HfTa2Ir3Zn6 (Cmm2)

HfTa2Ir3Zn6 was modelled from TaRhZn2 (P4mm) by replacing 33.3% of the Ta by Hf in an ordered pattern, then replacing Rh by Ir.

Structure relaxed by r2SCAN in our DFT code. Also run on that structure: the hybrid HSE06 (our DFT code). Relaxed separately: PBEsol (our DFT code) and the machine-learned potential PET-OMat-S.

Computing times, on virtual CPUs of a shared AMD EPYC server
Method | k-points | One run
r2SCAN (our DFT code) | 8×5×8 | 2.6 min on 1 CPU
r2SCAN (VASP) | 8×5×8 | not given
PBEsol (our DFT code) | 8×5×8 | 94 s on 1 CPU
r2SCAN (our DFT code, second run) | 8×5×8 | 2.1 min on 1 CPU
mTASK (VASP) | 8×5×8 | not given
HSE06 (our DFT code) | 8×5×8 | 2.1 min on 12 CPUs
PET-OMat-S | n/a | under 1 s on 1 CPU
One run is the wall time to compute the 12-atom cell from scratch, at fixed geometry with those k-points, plus any analysis of its bands, orbitals and charges, which differs between methods.

HSE06 tends to make a metal's bands too wide and its moments too large, so a GGA is often nearer to measurement. The density of states is a broadened average over interpolated bands, and can be 20% or more from the value at the Fermi level itself.

Orthorhombic, Cmm2 (No. 35), with a = 4.268 Å, b = 12.838 Å, c = 6.658 Å
Zn 2a (0, 0, 0.485), 4e (0, 0.3350, 0.489), 2b (0, 1/2, 0.714), 4e (0, 0.1664, 0.712)
Ir 2b (0, 1/2, 0.245), 4e (0, 0.1684, 0.248)
Hf 2a (0, 0, 0.003)
Ta 4e (0, 0.3291, 0.999)

Property | Method and value
Formation energy (eV/atom) | r2SCAN gives −0.310, PBEsol gives −0.266, PET-OMat-S gives −0.279
Volume per atom (Å³) | r2SCAN gives 15.20, PBEsol gives 14.98, PET-OMat-S gives 15.69
Bulk modulus (GPa) | PBEsol gives 156, PET-OMat-S gives 133
Density of states within 0.4 eV of E_F (states/eV per atom) | r2SCAN gives 0.44, HSE06 gives 0.33, PBEsol gives 0.50
Shear modulus (GPa) | PBEsol gives 57, PET-OMat-S gives 53
Debye temperature from elasticity (K) | PBEsol gives 275, PET-OMat-S gives 266
Highest phonon at Γ (cm⁻¹) | PBEsol gives 202, PET-OMat-S gives 183

It has no band gap in r2SCAN. It has none in HSE06 either.

At 0 K, PBEsol finds no imaginary vibration at the zone centre.